Relaxed structures: Sn2FeTe2F2

In Sn2FeTe2F2, every Fe atom was replaced by Cr, Mn or Cu. Each began in the structure of Sn2FeTe2F2, and the atoms and the lattice relaxed within its symmetry.

Sn2FeTe2F2 (P-4m2), spin-polarized, relaxed in r2SCAN:
{"group": "P-4m2", "cell": {"a": 4.155, "c": 9.239}, "sites": [["F", "1c", 0.5, 0.5, 0.5], ["F", "1d", 0, 0, 0.5], ["Fe", "1a", 0, 0, 0], ["Sn", "2g", 0, 0.5, 0.654], ["Te", "2g", 0, 0.5, 0.1726]]}

Sn2MnTe2F2 (P-4m2), spin-polarized, unstable to distortion according to a learned potential, relaxed in r2SCAN:
{"group": "P-4m2", "cell": {"a": 4.136, "c": 9.631}, "sites": [["F", "1c", 0.5, 0.5, 0.5], ["F", "1d", 0, 0, 0.5], ["Mn", "1a", 0, 0, 0], ["Sn", "2g", 0, 0.5, 0.6486], ["Te", "2g", 0, 0.5, 0.1834]]}

Sn2MnTe2F2 (P-4m2), spin-polarized, unstable to distortion according to a learned potential, relaxed in HSE06:
{"group": "P-4m2", "cell": {"a": 4.137, "c": 9.759}, "sites": [["F", "1c", 0.5, 0.5, 0.5], ["F", "1d", 0, 0, 0.5], ["Mn", "1a", 0, 0, 0], ["Sn", "2g", 0, 0.5, 0.6479], ["Te", "2g", 0, 0.5, 0.1856]]}

Sn2CuTe2F2 (P-4m2), unstable to distortion according to a learned potential, relaxed in r2SCAN:
{"group": "P-4m2", "cell": {"a": 4.039, "c": 9.318}, "sites": [["Cu", "1a", 0, 0, 0], ["F", "1c", 0.5, 0.5, 0.5], ["F", "1d", 0, 0, 0.5], ["Sn", "2g", 0, 0.5, 0.6605], ["Te", "2g", 0, 0.5, 0.1696]]}

Sn2CuTe2F2 (P-4m2), unstable to distortion according to a learned potential, relaxed in HSE06:
{"group": "P-4m2", "cell": {"a": 4.023, "c": 9.411}, "sites": [["Cu", "1a", 0, 0, 0], ["F", "1c", 0.5, 0.5, 0.5], ["F", "1d", 0, 0, 0.5], ["Sn", "2g", 0, 0.5, 0.6612], ["Te", "2g", 0, 0.5, 0.1715]]}
